Relaxed structures: Sr2Pt4Al3Si

One point defect at a time was put into Sr2Pt4Al3Si: Si-on-Al antisite (4-fold site); Pt vacancy (site 3 of 3); Si interstitial. The perfect cell has 30 atoms. Its lattice was held, and the atoms relaxed.

A neutral Si-on-Al antisite (4-fold site) in Sr2Pt4Al3Si (C222), 30-atom cell, relaxed in PBEsol:
{"group": "C222", "cell": {"a": 6.179, "b": 18.5, "c": 9.982}, "sites": [["Al", "4h", 0, 0.3358, 0.5], ["Al", "4k", 0.25, 0.25, 0.1264], ["Al", "8l", 0.2485, 0.4163, 0.8746], ["Pt", "2a", 0, 0, 0], ["Pt", "2b", 0, 0.5, 0], ["Pt", "4g", 0, 0.1667, 0], ["Pt", "4g", 0, 0.3326, 0], ["Pt", "4k", 0.25, 0.25, 0.3801], ["Pt", "8l", 0.2432, 0.0812, 0.6193], ["Si", "2c", 0, 0.5, 0.5], ["Si", "2d", 0, 0, 0.5], ["Si", "4h", 0, 0.1679, 0.5], ["Sr", "4k", 0.25, 0.25, 0.7489], ["Sr", "8l", 0.2478, 0.0827, 0.2514]]}

A neutral Pt vacancy (site 3 of 3) in Sr2Pt4Al3Si (C222), 30-atom cell, relaxed in PBEsol:
29
Lattice="4.3695 -4.3695 0 -4.3559 -8.7254 0 0 0 -9.9815" pbc="T T T"
Pt -2.093 -6.493 -9.957
Pt 2.102 -2.237 -9.957
Al -2.173 -8.728 -8.782
Al 2.213 -8.68 -8.691
Al 2.165 -4.419 -8.691
Sr 0.011 -10.912 -7.578
Sr -0.032 -6.536 -7.448
Sr 0.041 -2.194 -7.448
Pt -2.173 -8.728 -6.249
Pt 2.161 -8.787 -6.146
Pt 2.218 -4.313 -6.146
Si -0.027 -8.755 -5.037
Si -4.32 -8.701 -5.037
Al 2.189 -6.55 -4.974
Si 0.005 -4.365 -4.981
Al -1.881 -10.853 -4.923
Al -2.465 -6.603 -4.923
Pt -0.111 -6.576 -3.874
Pt 0.12 -2.154 -3.874
Sr 2.152 -8.74 -2.518
Sr 2.227 -4.359 -2.518
Sr -2.173 -8.728 -2.438
Al 0.027 -6.505 -1.351
Al -0.018 -2.224 -1.351
Al 0.011 -10.912 -0.974
Pt 2.189 -6.55 -0.051
Pt 0.051 -8.636 -0.007
Pt 0.005 -4.365 -0.03
Pt -0.042 -0.094 -0.007

A neutral Si interstitial in Sr2Pt4Al3Si (C222), 30-atom cell, relaxed in PBEsol:
31
Lattice="4.3695 -4.3695 0 -4.3559 -8.7254 0 0 0 -9.9815" pbc="T T T"
Pt 0.014 -8.706 -9.885
Al -2.194 -8.793 -8.845
Al 2.221 -8.62 -8.845
Al 2.192 -4.344 -8.787
Sr 0.032 -11.421 -7.518
Sr -0.005 -5.992 -7.518
Sr 0.007 -2.159 -7.507
Si 0.014 -8.706 -7.435
Pt -2.042 -8.725 -6.277
Pt 2.069 -8.688 -6.277
Pt 2.192 -4.344 -6.174
Al -2.171 -10.856 -5.012
Si -4.275 -8.765 -4.991
Al 2.199 -6.556 -5.012
Al -2.171 -6.522 -5.048
Si -0.068 -4.278 -4.991
Si 0.014 -8.706 -4.821
Pt 0.021 -10.937 -3.802
Pt 0.007 -6.476 -3.802
Pt 0.007 -2.159 -3.782
Sr 2.192 -4.344 -2.576
Sr -2.155 -8.674 -2.501
Sr 2.182 -8.739 -2.501
Al 0.012 -10.827 -1.278
Al 0.016 -6.586 -1.278
Al 0.007 -2.159 -1.305
Pt 0.008 -13.062 -0.088
Pt 2.218 -6.461 -0.095
Pt 0.019 -4.35 -0.088
Pt 2.165 -2.226 -0.095
Pt -2.171 -6.522 -0.045
